Crystal record: ZrPtCuAl (F-43m)

The starting structure is a calculated one from the Open Quantum Materials Database.

We optimised the atoms and lattice with plane-wave r2SCAN in VASP, keeping the symmetry. For comparison we relaxed it with PBEsol (VASP) and the machine-learned potential PET-OMAD-S.

Computing times, on virtual CPUs of a shared Intel Xeon server
Method | k-points | One run
r2SCAN (VASP) | 11×11×11 | not given
r2SCAN (GPAW) | 11×11×11 | 38 s on 6 CPUs
PBEsol (VASP) | 11×11×11 | not given
MGGAC (VASP) | 11×11×11 | not given
PET-OMAD-S | n/a | under 1 s on 1 CPU
One run is the wall time to compute the 4-atom cell from scratch, at fixed geometry with those k-points, plus any analysis of its bands, orbitals and charges, which differs between methods.

The Fermi velocity is from interpolated bands, which at times puts it 10 to 20% too low. The density of states is a broadened average over interpolated bands, and can be 20% or more from the value at the Fermi level itself.

data_ZrPtCuAl
_symmetry_space_group_name_H-M 'F-43m'
_symmetry_Int_Tables_number 216
_cell_length_a 6.335
_cell_length_b 6.335
_cell_length_c 6.335
_cell_angle_alpha 90
_cell_angle_beta 90
_cell_angle_gamma 90
loop_
_atom_site_label
_atom_site_fract_x
_atom_site_fract_y
_atom_site_fract_z
Al1 0 0 0.5
Cu1 0.25 0.25 0.75
Zr1 0 0 0
Pt1 0.25 0.25 0.25

Property | r2SCAN | PBEsol | PET-OMAD-S
Formation energy (eV/atom) | −0.815 | −0.759 | −0.732
Volume per atom (Å³) | 15.89 | 15.65 | 15.68
Bulk modulus (GPa) | n/a | 169 | n/a
Density of states at E_F (states/eV per atom) | 0.33 | 0.37 | n/a
Shear modulus (GPa) | n/a | 30 | n/a
Debye temperature from elasticity (K) | n/a | 234 | n/a
Highest phonon at Γ (cm⁻¹) | n/a | 253 | 247
Mean Fermi velocity (10⁵ m/s) | 3.9 | 3.7 | n/a

It has no band gap in r2SCAN.

At 0 K, PBEsol finds no imaginary vibration at the zone centre, though PET-OMAD-S finds almost no stiffness against one strain.